Relaxed structures: TiTaMo4

Films of TiTaMo4 with (010) faces were cut to different thicknesses. Each has the bulk's composition, and bare surfaces. Indices refer to the conventional cell of the ordered crystal (Cmmm). On the tetragonal axes of the simpler crystal in which Ti and Ta aren't told apart, (010) is of the type {001}. The in-plane lattice was held at the bulk's, and all atoms relaxed.

The (010) surface of TiTaMo4 (Cmmm), 4.8 Å film, relaxed in r2SCAN:
6
Lattice="4.467 0 0 0 4.469 0 0 0 16.2824" pbc="T T F"
Mo 0 0 6.76
Mo 2.234 2.234 6.76
Ta 2.234 0 8.141
Ti 0 2.234 8.141
Mo 0 0 9.523
Mo 2.234 2.234 9.523

The (010) surface of TiTaMo4 (Cmmm), 4.8 Å film, relaxed in PBEsol:
6
Lattice="4.4384 0 0 0 4.4407 0 0 0 16.2824" pbc="T T F"
Mo 0 0 6.746
Mo 2.219 2.22 6.746
Ta 2.219 0 8.141
Ti 0 2.22 8.141
Mo 0 0 9.537
Mo 2.219 2.22 9.537

The (010) surface of TiTaMo4 (Cmmm), 9.5 Å film, relaxed in r2SCAN:
12
Lattice="4.467 0 0 0 4.469 0 0 0 21.0466" pbc="T T F"
Mo 0 0 6.694
Mo 2.234 2.234 6.682
Ta 2.234 0 8.118
Ti 0 2.234 8.113
Mo 0 0 9.787
Mo 2.234 2.234 9.778
Mo 2.234 0 11.268
Mo 0 2.234 11.26
Ti 0 0 12.934
Ta 2.234 2.234 12.928
Mo 2.234 0 14.364
Mo 0 2.234 14.352

The (010) surface of TiTaMo4 (Cmmm), 9.5 Å film, relaxed in PBEsol:
12
Lattice="4.4384 0 0 0 4.4407 0 0 0 21.0466" pbc="T T F"
Mo 0 0 6.718
Mo 2.219 2.22 6.71
Ta 2.219 0 8.139
Ti 0 2.22 8.135
Mo 0 0 9.78
Mo 2.219 2.22 9.771
Mo 2.219 0 11.275
Mo 0 2.22 11.267
Ti 0 0 12.912
Ta 2.219 2.22 12.908
Mo 2.219 0 14.337
Mo 0 2.22 14.329

The (010) surface of TiTaMo4 (Cmmm), 14.3 Å film, relaxed in r2SCAN:
18
Lattice="4.467 0 0 0 4.469 0 0 0 25.8107" pbc="T T F"
Mo 0 0 6.653
Mo 2.234 2.234 6.673
Ta 2.234 0 8.104
Ti 0 2.234 8.092
Mo 0 0 9.778
Mo 2.234 2.234 9.764
Mo 2.234 0 11.271
Mo 0 2.234 11.259
Ti 0 0 12.905
Ta 2.234 2.234 12.905
Mo 2.234 0 14.54
Mo 0 2.234 14.552
Mo 0 0 16.033
Mo 2.234 2.234 16.047
Ta 2.234 0 17.707
Ti 0 2.234 17.718
Mo 2.234 2.234 19.138
Mo 0 0 19.158

The (010) surface of TiTaMo4 (Cmmm), 14.3 Å film, relaxed in PBEsol:
18
Lattice="4.4384 0 0 0 4.4407 0 0 0 25.8107" pbc="T T F"
Mo 0 0 6.706
Mo 2.219 2.22 6.718
Ta 2.219 0 8.146
Ti 0 2.22 8.137
Mo 0 0 9.795
Mo 2.219 2.22 9.781
Mo 2.219 0 11.293
Mo 0 2.22 11.281
Ti 0 0 12.905
Ta 2.219 2.22 12.905
Mo 2.219 0 14.517
Mo 0 2.22 14.53
Mo 0 0 16.015
Mo 2.219 2.22 16.03
Ta 2.219 0 17.665
Ti 0 2.22 17.674
Mo 0 0 19.105
Mo 2.219 2.22 19.093

The (010) surface of TiTaMo4 (Cmmm), 19.1 Å film, relaxed in r2SCAN:
24
Lattice="4.467 0 0 0 4.469 0 0 0 30.5748" pbc="T T F"
Mo 0 0 6.62
Mo 2.234 2.234 6.653
Ta 2.234 0 8.082
Ti 0 2.234 8.072
Mo 2.234 2.234 9.745
Mo 0 0 9.761
Mo 0 2.234 11.243
Mo 2.234 0 11.252
Ti 0 0 12.884
Ta 2.234 2.234 12.885
Mo 2.234 0 14.533
Mo 0 2.234 14.548
Mo 0 0 16.027
Mo 2.234 2.234 16.042
Ta 2.234 0 17.69
Ti 0 2.234 17.69
Mo 0 0 19.332
Mo 2.234 2.234 19.323
Mo 2.234 0 20.83
Mo 0 2.234 20.814
Ti 0 0 22.503
Ta 2.234 2.234 22.493
Mo 2.234 0 23.922
Mo 0 2.234 23.955

The (010) surface of TiTaMo4 (Cmmm), 19.1 Å film, relaxed in PBEsol:
24
Lattice="4.4384 0 0 0 4.4407 0 0 0 30.5748" pbc="T T F"
Mo 0 0 6.696
Mo 2.219 2.22 6.716
Ta 2.219 0 8.143
Ti 0 2.22 8.134
Mo 0 0 9.797
Mo 2.219 2.22 9.781
Mo 2.219 0 11.294
Mo 0 2.22 11.284
Ti 0 0 12.903
Ta 2.219 2.22 12.905
Mo 2.219 0 14.533
Mo 0 2.22 14.549
Mo 0 0 16.026
Mo 2.219 2.22 16.042
Ta 2.219 0 17.67
Ti 0 2.22 17.671
Mo 0 0 19.29
Mo 2.219 2.22 19.28
Mo 2.219 0 20.794
Mo 0 2.22 20.777
Ti 0 0 22.441
Ta 2.219 2.22 22.432
Mo 2.219 0 23.859
Mo 0 2.22 23.879
